Relaxed structures: Si7C6Ge

Hydrostatic pressure was applied to Si7C6Ge. The atoms and the lattice relaxed at each pressure.

Si7C6Ge (R3m), unstable to distortion according to a learned potential, relaxed in r2SCAN+rVV10 (VASP):
{"group": "R3m", "cell": {"a": 3.053, "c": 62.353}, "sites": [["C", "3a", 0, 0, 0.0107], ["C", "3a", 0, 0, 0.1318], ["C", "3a", 0, 0, 0.3037], ["C", "3a", 0, 0, 0.4248], ["C", "3a", 0, 0, 0.7178], ["C", "3a", 0, 0, 0.8388], ["Ge", "3a", 0, 0, 0.5869], ["Si", "3a", 0, 0, 0.0409], ["Si", "3a", 0, 0, 0.162], ["Si", "3a", 0, 0, 0.3339], ["Si", "3a", 0, 0, 0.4549], ["Si", "3a", 0, 0, 0.6268], ["Si", "3a", 0, 0, 0.7479], ["Si", "3a", 0, 0, 0.8691]]}

Si7C6Ge (R3m), unstable to distortion according to a learned potential, relaxed in rev-vdW-DF2 (VASP):
{"group": "R3m", "cell": {"a": 3.069, "c": 62.328}, "sites": [["C", "3a", 0, 0, 0.1606], ["C", "3a", 0, 0, 0.2823], ["C", "3a", 0, 0, 0.5751], ["C", "3a", 0, 0, 0.6968], ["C", "3a", 0, 0, 0.8679], ["C", "3a", 0, 0, 0.9895], ["Ge", "3a", 0, 0, 0.414], ["Si", "3a", 0, 0, 0.1301], ["Si", "3a", 0, 0, 0.252], ["Si", "3a", 0, 0, 0.3737], ["Si", "3a", 0, 0, 0.5448], ["Si", "3a", 0, 0, 0.6664], ["Si", "3a", 0, 0, 0.8375], ["Si", "3a", 0, 0, 0.9592]]}

Si7C6Ge (R3m), at 1 GPa, relaxed in r2SCAN+rVV10 (VASP) (doubtful: the k-mesh, or the interpolation on it, may be too coarse):
{"group": "R3m", "cell": {"a": 3.048, "c": 61.341}, "sites": [["C", "3a", 0, 0, 0.1596], ["C", "3a", 0, 0, 0.2825], ["C", "3a", 0, 0, 0.5748], ["C", "3a", 0, 0, 0.6978], ["C", "3a", 0, 0, 0.8672], ["C", "3a", 0, 0, 0.9901], ["Ge", "3a", 0, 0, 0.4153], ["Si", "3a", 0, 0, 0.1288], ["Si", "3a", 0, 0, 0.2518], ["Si", "3a", 0, 0, 0.3748], ["Si", "3a", 0, 0, 0.5442], ["Si", "3a", 0, 0, 0.6671], ["Si", "3a", 0, 0, 0.8365], ["Si", "3a", 0, 0, 0.9595]]}

Si7C6Ge (R3m), at 1 GPa, relaxed in rev-vdW-DF2 (VASP):
{"group": "R3m", "cell": {"a": 3.063, "c": 61.604}, "sites": [["C", "3a", 0, 0, 0.0099], ["C", "3a", 0, 0, 0.1328], ["C", "3a", 0, 0, 0.3022], ["C", "3a", 0, 0, 0.4252], ["C", "3a", 0, 0, 0.7175], ["C", "3a", 0, 0, 0.8404], ["Ge", "3a", 0, 0, 0.5845], ["Si", "3a", 0, 0, 0.0405], ["Si", "3a", 0, 0, 0.1635], ["Si", "3a", 0, 0, 0.3329], ["Si", "3a", 0, 0, 0.4558], ["Si", "3a", 0, 0, 0.6251], ["Si", "3a", 0, 0, 0.7482], ["Si", "3a", 0, 0, 0.8713]]}

Si7C6Ge (R3m), at 1 GPa, relaxed in LDA (SIESTA):
{"group": "R3m", "cell": {"a": 3.041, "c": 60.974}, "sites": [["C", "3a", 0, 0, 0.0096], ["C", "3a", 0, 0, 0.1331], ["C", "3a", 0, 0, 0.3018], ["C", "3a", 0, 0, 0.4253], ["C", "3a", 0, 0, 0.7175], ["C", "3a", 0, 0, 0.8409], ["Ge", "3a", 0, 0, 0.584], ["Si", "3a", 0, 0, 0.0404], ["Si", "3a", 0, 0, 0.1639], ["Si", "3a", 0, 0, 0.3326], ["Si", "3a", 0, 0, 0.456], ["Si", "3a", 0, 0, 0.6247], ["Si", "3a", 0, 0, 0.7482], ["Si", "3a", 0, 0, 0.8719]]}

Si7C6Ge (R3m), at 2 GPa, relaxed in r2SCAN+rVV10 (VASP):
{"group": "R3m", "cell": {"a": 3.042, "c": 61.148}, "sites": [["C", "3a", 0, 0, 0.0098], ["C", "3a", 0, 0, 0.1329], ["C", "3a", 0, 0, 0.3021], ["C", "3a", 0, 0, 0.4252], ["C", "3a", 0, 0, 0.7175], ["C", "3a", 0, 0, 0.8406], ["Ge", "3a", 0, 0, 0.5845], ["Si", "3a", 0, 0, 0.0405], ["Si", "3a", 0, 0, 0.1636], ["Si", "3a", 0, 0, 0.3328], ["Si", "3a", 0, 0, 0.4559], ["Si", "3a", 0, 0, 0.625], ["Si", "3a", 0, 0, 0.7482], ["Si", "3a", 0, 0, 0.8715]]}

Si7C6Ge (R3m), at 2 GPa, relaxed in rev-vdW-DF2 (VASP):
{"group": "R3m", "cell": {"a": 3.057, "c": 61.419}, "sites": [["C", "3a", 0, 0, 0.0098], ["C", "3a", 0, 0, 0.1329], ["C", "3a", 0, 0, 0.3021], ["C", "3a", 0, 0, 0.4252], ["C", "3a", 0, 0, 0.7175], ["C", "3a", 0, 0, 0.8406], ["Ge", "3a", 0, 0, 0.5843], ["Si", "3a", 0, 0, 0.0405], ["Si", "3a", 0, 0, 0.1637], ["Si", "3a", 0, 0, 0.3328], ["Si", "3a", 0, 0, 0.4559], ["Si", "3a", 0, 0, 0.625], ["Si", "3a", 0, 0, 0.7482], ["Si", "3a", 0, 0, 0.8716]]}

Si7C6Ge (R3m), at 2 GPa, relaxed in LDA (SIESTA):
{"group": "R3m", "cell": {"a": 3.035, "c": 60.807}, "sites": [["C", "3a", 0, 0, 0.0096], ["C", "3a", 0, 0, 0.1332], ["C", "3a", 0, 0, 0.3017], ["C", "3a", 0, 0, 0.4253], ["C", "3a", 0, 0, 0.7175], ["C", "3a", 0, 0, 0.841], ["Ge", "3a", 0, 0, 0.5838], ["Si", "3a", 0, 0, 0.0404], ["Si", "3a", 0, 0, 0.164], ["Si", "3a", 0, 0, 0.3325], ["Si", "3a", 0, 0, 0.4561], ["Si", "3a", 0, 0, 0.6246], ["Si", "3a", 0, 0, 0.7482], ["Si", "3a", 0, 0, 0.8721]]}

Si7C6Ge (R3m), at 4 GPa, relaxed in r2SCAN+rVV10 (VASP):
{"group": "R3m", "cell": {"a": 3.031, "c": 60.825}, "sites": [["C", "3a", 0, 0, 0.0096], ["C", "3a", 0, 0, 0.1331], ["C", "3a", 0, 0, 0.3018], ["C", "3a", 0, 0, 0.4253], ["C", "3a", 0, 0, 0.7175], ["C", "3a", 0, 0, 0.8409], ["Ge", "3a", 0, 0, 0.5842], ["Si", "3a", 0, 0, 0.0404], ["Si", "3a", 0, 0, 0.1639], ["Si", "3a", 0, 0, 0.3326], ["Si", "3a", 0, 0, 0.456], ["Si", "3a", 0, 0, 0.6247], ["Si", "3a", 0, 0, 0.7482], ["Si", "3a", 0, 0, 0.8719]]}
